Relaxed structures: VMn2Al

Films of VMn2Al with (110) faces were cut to different thicknesses. Each has the bulk's composition, and bare surfaces. The in-plane lattice was held at the bulk's, and all atoms relaxed.

The (110) surface of VMn2Al (Fm-3m), 4.1 Å film, spin-polarized, relaxed in r2SCAN (doubtful):
8
Lattice="4.2805 0 0 0 6.0536 0 0 0 15.0298" pbc="T T F"
Al 2.14 3.027 6.289
V 2.14 0 6.468
Mn 0 1.558 6.572
Mn 0 4.495 6.572
Mn 2.14 1.468 8.458
Mn 2.14 4.585 8.458
V 0 3.027 8.562
Al 0 0 8.741

The (110) surface of VMn2Al (Fm-3m), 6.1 Å film, spin-polarized, relaxed in r2SCAN (doubtful):
12
Lattice="4.2805 0 0 0 6.0536 0 0 0 17.0597" pbc="T T F"
Mn 0 1.489 6.392
Al 2.14 3.027 6.44
Mn 0 4.565 6.392
V 2.14 0 6.476
Al 0 0 8.53
Mn 2.14 1.467 8.53
V 0 3.027 8.53
Mn 2.14 4.586 8.53
V 2.14 0 10.583
Al 2.14 3.027 10.62
Mn 0 1.489 10.667
Mn 0 4.565 10.667

The (110) surface of VMn2Al (Fm-3m), 8.1 Å film, spin-polarized, relaxed in r2SCAN (doubtful):
16
Lattice="4.2805 0 0 0 6.0536 0 0 0 19.0895" pbc="T T F"
Mn 0 1.478 6.328
Mn 0 4.576 6.328
V 2.14 0 6.405
Al 2.14 3.027 6.38
V 0 3.027 8.445
Al 0 0 8.502
Mn 2.14 1.481 8.486
Mn 2.14 4.573 8.486
V 2.14 0 10.645
Mn 0 1.546 10.604
Al 2.14 3.027 10.587
Mn 0 4.507 10.604
Al 0 0 12.71
V 0 3.027 12.685
Mn 2.14 1.549 12.761
Mn 2.14 4.504 12.761

The (110) surface of VMn2Al (Fm-3m), 10.1 Å film, spin-polarized, relaxed in PBEsol (doubtful):
20
Lattice="4.0596 0 0 0 5.7412 0 0 0 21.1193" pbc="T T F"
Al 2.03 2.871 6.339
Mn 0 1.402 6.545
Mn 0 4.34 6.545
V 2.03 0 6.619
Mn 2.03 1.445 8.497
V 0 2.871 8.525
Mn 2.03 4.297 8.497
Al 0 0 8.587
V 2.03 0 10.56
Mn 0 1.445 10.56
Al 2.03 2.871 10.56
Mn 0 4.296 10.56
Al 0 0 12.532
Mn 2.03 1.445 12.622
V 0 2.871 12.594
Mn 2.03 4.297 12.622
V 2.03 0 14.501
Mn 0 1.402 14.574
Mn 0 4.34 14.574
Al 2.03 2.871 14.78

The (110) surface of VMn2Al (Fm-3m), 10.1 Å film, spin-polarized, relaxed in r2SCAN (doubtful):
20
Lattice="4.2805 0 0 0 6.0536 0 0 0 21.1193" pbc="T T F"
V 2.14 0 6.338
Mn 0 1.479 6.264
Al 2.14 3.027 6.31
Mn 0 4.575 6.264
Al 0 0 8.443
Mn 2.14 1.492 8.427
V 0 3.027 8.382
Mn 2.14 4.562 8.427
V 2.14 0 10.56
Mn 0 1.532 10.56
Al 2.14 3.027 10.56
Mn 0 4.521 10.56
Al 0 0 12.677
Mn 2.14 1.492 12.692
V 0 3.027 12.737
Mn 2.14 4.562 12.692
V 2.14 0 14.781
Al 2.14 3.027 14.809
Mn 0 1.479 14.855
Mn 0 4.575 14.855
